Relaxed structures: Y2Zn3Ge

One point defect at a time was put into Y2Zn3Ge: Ge vacancy; Y vacancy (next to 4 Ge and 8 Zn); Ne interstitial. The perfect cell has 36 atoms. Its lattice was held, and the atoms relaxed.

Y2Zn3Ge (Fmmm), relaxed in r2SCAN:
{"group": "Fmmm", "cell": {"a": 7.394, "b": 8.638, "c": 14.942}, "sites": [["Ge", "8i", 0, 0, 0.3333], ["Y", "8f", 0.25, 0.25, 0.25], ["Y", "8g", 0.2486, 0, 0], ["Zn", "8i", 0, 0, 0.1652], ["Zn", "16m", 0, 0.2493, 0.0823]]}

Y2Zn3Ge (Fmmm), relaxed in PBEsol:
{"group": "Fmmm", "cell": {"a": 7.181, "b": 8.62, "c": 14.913}, "sites": [["Ge", "8i", 0, 0, 0.3336], ["Y", "8f", 0.25, 0.25, 0.25], ["Y", "8g", 0.2474, 0, 0], ["Zn", "8i", 0, 0, 0.1653], ["Zn", "16m", 0, 0.2493, 0.0823]]}

A neutral Ge vacancy in Y2Zn3Ge (Fmmm), 36-atom cell, relaxed in r2SCAN:
{"group": "Fmm2", "cell": {"a": 8.638, "b": 22.182, "c": 14.942}, "sites": [["Ge", "4a", 0, 0, 0.3336], ["Ge", "8c", 0, 0.1646, 0.8346], ["Ge", "8c", 0, 0.167, 0.4997], ["Y", "8b", 0.25, 0.25, 0.4165], ["Y", "8c", 0, 0.0838, 0.1685], ["Y", "8c", 0, 0.084, 0.6665], ["Y", "8c", 0, 0.2493, 0.6669], ["Y", "16e", 0.2487, 0.0829, 0.4157], ["Zn", "4a", 0, 0, 0.5018], ["Zn", "4a", 0, 0, 0.8351], ["Zn", "8c", 0, 0.1657, 0.3319], ["Zn", "8c", 0, 0.1695, 0.0018], ["Zn", "8d", 0.2453, 0, 0.0823], ["Zn", "8d", 0.2489, 0, 0.7487], ["Zn", "16e", 0.2475, 0.1635, 0.0837], ["Zn", "16e", 0.2486, 0.168, 0.2492]]}

A neutral Ge vacancy in Y2Zn3Ge (Fmmm), 36-atom cell, relaxed in PBEsol:
{"group": "Fmm2", "cell": {"a": 8.62, "b": 21.543, "c": 14.913}, "sites": [["Ge", "4a", 0, 0, 0.3334], ["Ge", "8c", 0, 0.1638, 0.8342], ["Ge", "8c", 0, 0.168, 0.4998], ["Y", "8b", 0.25, 0.25, 0.4144], ["Y", "8c", 0, 0.0834, 0.6655], ["Y", "8c", 0, 0.0838, 0.1667], ["Y", "8c", 0, 0.2499, 0.6686], ["Y", "16e", 0.2499, 0.0827, 0.9171], ["Zn", "4a", 0, 0, 0.5016], ["Zn", "4a", 0, 0, 0.836], ["Zn", "8c", 0, 0.1622, 0.3321], ["Zn", "8c", 0, 0.173, 0.0016], ["Zn", "8d", 0.2453, 0, 0.0825], ["Zn", "8d", 0.2489, 0, 0.7489], ["Zn", "16e", 0.2481, 0.1652, 0.0838], ["Zn", "16e", 0.2488, 0.1662, 0.2491]]}

A neutral Y vacancy (next to 4 Ge and 8 Zn) in Y2Zn3Ge (Fmmm), 36-atom cell, relaxed in r2SCAN:
{"group": "F222", "cell": {"a": 8.638, "b": 14.942, "c": 22.182}, "sites": [["Ge", "8f", 0, 0.1665, 0.5], ["Ge", "16k", 0.0002, 0.1656, 0.1655], ["Y", "4c", 0.25, 0.25, 0.25], ["Y", "8g", 0, 0, 0.0825], ["Y", "8g", 0, 0, 0.2505], ["Y", "8g", 0, 0, 0.4138], ["Y", "8h", 0.25, 0.25, 0.0839], ["Y", "8h", 0.25, 0.25, 0.5855], ["Zn", "8f", 0, 0.1657, 0], ["Zn", "16k", 0.0046, 0.1675, 0.6702], ["Zn", "16k", 0.2489, 0.083, 0.33], ["Zn", "16k", 0.2492, 0.083, 0.8347], ["Zn", "16k", 0.2493, 0.0822, 0.5003]]}

A neutral Y vacancy (next to 4 Ge and 8 Zn) in Y2Zn3Ge (Fmmm), 36-atom cell, relaxed in PBEsol:
{"group": "F222", "cell": {"a": 8.62, "b": 14.913, "c": 21.543}, "sites": [["Ge", "8f", 0, 0.1664, 0], ["Ge", "16k", 0.0001, 0.1656, 0.3334], ["Y", "4d", 0.25, 0.25, 0.75], ["Y", "8g", 0, 0, 0.0864], ["Y", "8g", 0, 0, 0.249], ["Y", "8g", 0, 0, 0.4175], ["Y", "8h", 0.25, 0.25, 0.0858], ["Y", "8h", 0.25, 0.25, 0.5844], ["Zn", "8f", 0, 0.1657, 0.5], ["Zn", "16k", 0.0046, 0.1674, 0.1714], ["Zn", "16k", 0.2491, 0.0828, 0.8316], ["Zn", "16k", 0.2492, 0.0835, 0.332], ["Zn", "16k", 0.2494, 0.0823, 0.9988]]}

A neutral Ne interstitial in Y2Zn3Ge (Fmmm), 36-atom cell, relaxed in r2SCAN:
{"group": "C2/m", "cell": {"a": 14.942, "b": 8.638, "c": 13.373, "beta": 123.96}, "sites": [["Ge", "4i", 0.0218, 0.5, 0.7194], ["Ge", "4i", 0.1666, 0, 0.0011], ["Ge", "4i", 0.1682, 0, 0.6697], ["Ne", "2d", 0, 0.5, 0.5], ["Y", "4h", 0, 0.2184, 0.5], ["Y", "4i", 0.0791, 0, 0.1656], ["Y", "4i", 0.0919, 0.5, 0.1637], ["Y", "4i", 0.2448, 0, 0.4991], ["Y", "8j", 0.1711, 0.2357, 0.8383], ["Zn", "4i", 0.001, 0, 0.6772], ["Zn", "4i", 0.1518, 0.5, 0.9763], ["Zn", "4i", 0.1867, 0.5, 0.7056], ["Zn", "8j", 0.0857, 0.25, 0.0078], ["Zn", "8j", 0.0862, 0.2546, 0.3404], ["Zn", "8j", 0.2499, 0.2439, 0.3336]]}

A neutral Ne interstitial in Y2Zn3Ge (Fmmm), 36-atom cell, relaxed in PBEsol:
{"group": "C2/m", "cell": {"a": 14.913, "b": 8.62, "c": 13.101, "beta": 124.69}, "sites": [["Ge", "4i", 0.0216, 0.5, 0.719], ["Ge", "4i", 0.1671, 0, 0.002], ["Ge", "4i", 0.1687, 0, 0.6687], ["Ne", "2d", 0, 0.5, 0.5], ["Y", "4h", 0, 0.22, 0.5], ["Y", "4i", 0.079, 0, 0.1666], ["Y", "4i", 0.091, 0.5, 0.1632], ["Y", "4i", 0.2457, 0, 0.4985], ["Y", "8j", 0.1703, 0.2357, 0.8377], ["Zn", "4i", 0.0011, 0, 0.6765], ["Zn", "4i", 0.1529, 0.5, 0.9781], ["Zn", "4i", 0.1894, 0.5, 0.7097], ["Zn", "8j", 0.0851, 0.25, 0.0065], ["Zn", "8j", 0.0864, 0.2544, 0.3402], ["Zn", "8j", 0.2499, 0.2558, 0.6659]]}
